Relaxed structures from a DFT study of La on Nb's site in LiNbO3 (R3c)

They can include metastable forms and reference structures, such as a clean host or a free molecule. Learned potentials proposed many of the starting structures, and made any amorphous part.

A periodic cell (LaLi16Nb15O48, charge -1, net moment 1 μB), relaxed in DD-RSH-CAM:
80
Lattice="-5.1376 -8.8986 0 -10.2753 0 0 -5.1376 -2.9662 -9.2559" pbc="T T T"
Nb -17.727 -10.33 -8.702
Nb -12.9 -10.355 -8.559
Nb -15.415 -5.994 -8.555
Nb -10.289 -5.933 -8.534
O -9.367 -10.316 -7.838
O -14.698 -4.502 -7.814
O -6.838 -2.836 -7.818
O -14.51 -10.6 -7.678
O -17.314 -8.874 -7.681
O -12.251 -8.846 -7.66
O -14.419 -7.27 -7.66
O -9.274 -7.22 -7.66
O -11.915 -6.156 -7.671
O -6.782 -6.196 -7.662
O -9.665 -4.402 -7.676
O -11.863 -2.764 -7.651
Li -7.715 -4.506 -6.994
Li -15.393 -8.904 -6.914
Li -10.363 -8.776 -6.88
Li -12.821 -4.445 -6.95
Nb -12.849 -7.38 -6.205
Nb -7.754 -7.422 -6.202
Nb -10.234 -3.005 -6.19
La -5.161 -2.964 -6.112
O -8.729 -8.782 -5.394
O -13.51 -5.868 -5.366
O -8.596 -3.178 -5.355
O -15.984 -10.362 -5.323
O -11.127 -9.982 -5.251
O -13.875 -8.674 -5.32
O -16.395 -7.682 -5.317
O -11.248 -7.491 -5.329
O -8.448 -6.003 -5.301
O -6.336 -4.65 -5.261
O -11.135 -4.326 -5.318
O -13.377 -3.187 -5.27
Li -17.901 -10.357 -4.625
Li -12.914 -10.316 -4.602
Li -15.408 -6.035 -4.614
Li -10.291 -5.953 -4.61
Nb -15.421 -8.901 -3.921
Nb -10.341 -8.939 -3.896
Nb -7.614 -4.484 -3.912
Nb -12.851 -4.382 -3.91
O -9.655 -7.351 -3.066
O -4.212 -4.65 -3.053
O -7.037 -2.944 -3.059
O -4.16 -1.338 -3.06
O -6.77 -9.158 -3.046
O -14.82 -7.367 -3.042
O -11.813 -5.765 -3.048
O -9.364 -4.668 -3.047
O -9.246 -1.281 -3.032
O -11.912 -9.072 -2.896
O -6.751 -5.78 -2.889
O -12.181 -2.957 -2.914
Li -12.836 -7.354 -2.408
Li -7.77 -7.455 -2.321
Li -10.255 -2.958 -2.309
Li -5.134 -2.972 -2.249
Nb -10.213 -5.854 -1.764
Nb -5.143 -5.95 -1.581
Nb -7.728 -1.47 -1.576
Nb -2.57 -1.492 -1.599
O -8.35 -8.842 -0.795
O -11.247 -7.261 -0.758
O -13.742 -6.166 -0.768
O -8.654 -6.174 -0.76
O -8.726 -2.829 -0.788
O -13.488 -8.894 -0.666
O -6.091 -7.235 -0.675
O -10.892 -4.438 -0.744
O -5.731 -4.42 -0.699
O -3.607 -2.763 -0.71
O -11.25 -1.716 -0.708
O -6.098 -1.729 -0.701
Li -7.706 -4.474 -0.003
Li -2.564 -4.41 -0.019
Li -10.324 -0.088 -0.007
Li -5.068 -0.049 -0.043

A periodic cell (LaLi16Nb15O48, charge +2), relaxed in r2SCAN:
80
Lattice="-5.1376 -8.8986 0 -10.2753 0 0 -5.1376 -2.9662 -9.2559" pbc="T T T"
Li -12.84 -7.409 -9.169
Li -15.441 -3.071 -9.216
Nb -18.05 -10.443 -8.604
Nb -15.381 -5.995 -8.616
Nb -12.722 -10.339 -8.548
Nb -10.283 -5.944 -8.506
O -6.811 -6.176 -7.786
O -14.649 -4.454 -7.817
O -11.804 -2.805 -7.765
O -14.506 -10.478 -7.658
O -17.203 -8.874 -7.712
O -14.39 -7.304 -7.674
O -11.982 -6.12 -7.669
O -6.809 -2.901 -7.683
O -9.347 -10.482 -7.63
O -12.157 -8.827 -7.615
O -9.282 -7.252 -7.575
O -9.67 -4.405 -7.558
Li -7.754 -4.547 -7.245
Li -12.77 -4.441 -7.232
Li -15.298 -8.83 -6.922
Li -10.317 -8.874 -6.844
Nb -7.579 -7.618 -6.408
Nb -10.15 -2.758 -6.362
Nb -12.87 -7.321 -6.176
La -5.111 -3.126 -6.025
O -7.916 -5.667 -5.506
O -11.721 -4.003 -5.486
O -16.279 -7.626 -5.357
O -6.647 -4.916 -5.431
O -12.995 -3.247 -5.449
O -16.09 -10.273 -5.345
O -11.052 -10.063 -5.326
O -13.836 -8.734 -5.323
O -8.675 -8.691 -5.333
O -11.196 -7.443 -5.318
O -13.661 -5.817 -5.312
O -8.673 -3.132 -5.274
Li -12.857 -10.269 -4.593
Li -17.86 -10.29 -4.512
Li -5.203 -6.102 -4.525
Li -10.399 -6.065 -4.356
Nb -15.401 -8.896 -3.901
Nb -10.323 -8.937 -3.939
Nb -12.92 -4.516 -3.74
Nb -7.816 -4.4 -3.738
O -9.592 -7.289 -3.085
O -9.561 -4.633 -3.131
O -4.451 -4.547 -3.129
O -6.956 -2.852 -3.089
O -4.13 -1.41 -3.116
O -6.823 -9.121 -3.048
O -11.953 -9.039 -2.959
O -14.793 -7.3 -3.035
O -11.892 -5.893 -3.045
O -9.266 -1.358 -3.043
O -6.852 -5.785 -2.901
O -12.211 -3.004 -2.914
Li -7.768 -7.46 -2.367
Li -12.873 -7.434 -2.304
Li -10.348 -2.975 -2.271
Li -5.146 -2.912 -2.19
Nb -10.244 -6.022 -1.575
Nb -5.168 -5.917 -1.578
Nb -7.714 -1.476 -1.606
Nb -2.598 -1.442 -1.58
O -11.289 -7.326 -0.756
O -13.739 -6.052 -0.765
O -10.936 -4.418 -0.789
O -8.687 -2.91 -0.833
O -11.195 -1.669 -0.751
O -13.582 -8.831 -0.729
O -8.435 -8.818 -0.726
O -6.1 -7.321 -0.689
O -8.583 -6.112 -0.693
O -5.83 -4.39 -0.679
O -3.621 -2.812 -0.691
O -6.067 -1.672 -0.691
Li -10.322 -8.898 -0.061
Li -12.79 -4.381 -0.107
